Relaxed structures: SrYAgSe3

In SrYAgSe3, a fraction x of the Y atoms was replaced by Lu. Every composition used one cell of 12 atoms with 2 of these sites, and the atoms and the lattice relaxed.

SrYAgSe3 (C2/m), relaxed in PBEsol (our DFT code):
{"group": "C2/m", "cell": {"a": 17.943, "b": 4.078, "c": 8.452, "beta": 102.74}, "sites": [["Ag", "4i", 0.0335, 0, 0.7122], ["Se", "2a", 0, 0, 0], ["Se", "2d", 0, 0.5, 0.5], ["Se", "4i", 0.172, 0, 0.3599], ["Se", "4i", 0.1836, 0, 0.8304], ["Sr", "4i", 0.1303, 0.5, 0.0737], ["Y", "4i", 0.165, 0.5, 0.5895]]}

SrYAgSe3 (C2/m), relaxed in mBEEF (VASP):
{"group": "C2/m", "cell": {"a": 18.3, "b": 4.146, "c": 8.669, "beta": 103.2}, "sites": [["Ag", "4i", 0.0289, 0, 0.713], ["Se", "2a", 0, 0, 0], ["Se", "2d", 0, 0.5, 0.5], ["Se", "4i", 0.1737, 0, 0.3603], ["Se", "4i", 0.1808, 0, 0.8212], ["Sr", "4i", 0.1309, 0.5, 0.0706], ["Y", "4i", 0.1644, 0.5, 0.5857]]}

SrLuAgSe3 (C2/m), relaxed in PBEsol (our DFT code):
{"group": "C2/m", "cell": {"a": 17.753, "b": 4.034, "c": 8.43, "beta": 102.45}, "sites": [["Ag", "4i", 0.033, 0, 0.7125], ["Lu", "4i", 0.1651, 0.5, 0.5883], ["Se", "2a", 0, 0, 0], ["Se", "2d", 0, 0.5, 0.5], ["Se", "4i", 0.173, 0, 0.3637], ["Se", "4i", 0.1844, 0, 0.8248], ["Sr", "4i", 0.1312, 0.5, 0.0741]]}
